Cubic AgCu2Ga from first principles

AgCu2Ga was built from AgCu2Al (F-43m; itself made from Cu3Al by substitution) by replacing Al by Ga.

Method
PBEsol: plane-wave DFT (VASP), gave the structure
MACE-MPA-0: machine-learned potential, relaxed for itself
PBE: plane-wave DFT (GPAW), relaxed for itself

Computing times, on virtual CPUs of a shared server
Method | k-points | One run
PBEsol (VASP) | 11×11×11 | not given
PBE (GPAW) | 11×11×11 | 45 s on 2 CPUs
r2SCAN (GPAW) | 11×11×11 | 2.1 min on 2 CPUs
MACE-MPA-0 | n/a | under 1 s on 1 CPU
One run is the wall time to compute the 4-atom cell from scratch, at fixed geometry with those k-points, plus any analysis of its bands, orbitals and charges, which differs between methods.

A machine-learned potential finds that this structure, once disturbed, distorts and gains at least 45 meV per atom. The density of states is a broadened average over interpolated bands, and can be 20% or more from the value at the Fermi level itself. The Fermi velocity is from interpolated bands, which at times puts it 10 to 20% too low. The k-mesh alone can make changes of about 3% in the density of states, so its trend here is hardly resolved.

Properties
Property | PBEsol | MACE-MPA-0 | PBE
Formation energy (eV/atom) | −0.001 | 0.025 | 0.009
Volume per atom (Å³) | 13.57 | 14.45 | 14.38
Density of states at E_F (states/eV per atom) | 0.27 | n/a | 0.28
Highest phonon at Γ (cm⁻¹) | 191 | 173 | n/a
Mean Fermi velocity (10⁵ m/s) | 12.1 | n/a | 11.8

It has no band gap in PBEsol.

Stability
At 0 K, PBEsol finds no imaginary vibration at the zone centre, though MACE-MPA-0 finds it unstable against strain.

Structure
{"space_group": "F-43m (No. 216)", "abc_angstrom": [6.01, 6.01, 6.01], "angles": [90, 90, 90], "sites": [["Ga", "4a", 0, 0, 0], ["Cu", "4b", 0, 0, 0.5], ["Cu", "4c", 0.25, 0.25, 0.25], ["Ag", "4d", 0.25, 0.25, 0.75]]}